Orthorhombic Ba2SnSeS6 from first principles

This crystal was modelled from BaTeS3 (Pnma) by replacing 50% of the Te by Sn in an ordered pattern, then replacing Te by Se.

VASP relaxed the cell in r2SCAN, with PBE PAW potentials (S, Se, Sn_d, Ba_sv_GW), a 520 eV cutoff, Gaussian smearing of 0.02 eV. That geometry also served for the hybrid HSE06 (VASP). A copy was also relaxed with PBEsol (GPAW).

Computing times, on virtual CPUs of a shared Intel Xeon server
Method | k-points | One run
r2SCAN (VASP) | 3×3×2 | not given
PBEsol (GPAW) | 3×3×2 | 4.1 min on 4 CPUs
LAK (VASP) | 3×3×2 | not given
mTASK (VASP) | 3×3×2 | not given
M05-2X (VASP) | 2×2×1 | not given
HSE06 (VASP) | 2×2×1 | not given
One run is the wall time to compute the 20-atom cell from scratch, at fixed geometry with those k-points, plus any analysis of its bands, orbitals and charges, which differs between methods.

The formation energy's elemental references include the S8 molecule.

data_Ba2SnSeS6
_symmetry_space_group_name_H-M 'Pmn21'
_symmetry_Int_Tables_number 31
_cell_length_a 6.958
_cell_length_b 6.512
_cell_length_c 11.48
_cell_angle_alpha 90
_cell_angle_beta 90
_cell_angle_gamma 90
loop_
_atom_site_label
_atom_site_fract_x
_atom_site_fract_y
_atom_site_fract_z
S1 0 0.4022 0.9165
S2 0 0.8951 0.5674
S3 0.2604 0.6025 0.1661
S4 0.2419 0.1004 0.3419
Sn1 0 0.7066 0.7496
Se1 0 0.2025 0.7507
Ba1 0 0.4967 0.4136
Ba2 0 0.0025 0.0864

Property | Method and value
Band gap (eV) | r2SCAN gives 1.05, HSE06 gives 1.59, PBEsol gives 0.95
Formation energy (eV/atom) | r2SCAN gives −1.069, PBEsol gives −0.976
Volume per atom (Å³) | r2SCAN gives 26.01, PBEsol gives 24.43
Harmonic-mean electron mass (m_e) | r2SCAN gives 0.300, PBEsol gives 1.074

In r2SCAN the valence edge is mainly S p; the conduction edge is mainly S p and Sn s. M05-2X typically makes a semiconductor's gap 2.1 eV too wide. The hybrid M05-2X in the program VASP disagrees on the band gap, giving 3.81 eV. The machine-learned potential SevenNet-l3i5 has no result, as it relaxes the crystal to another structure.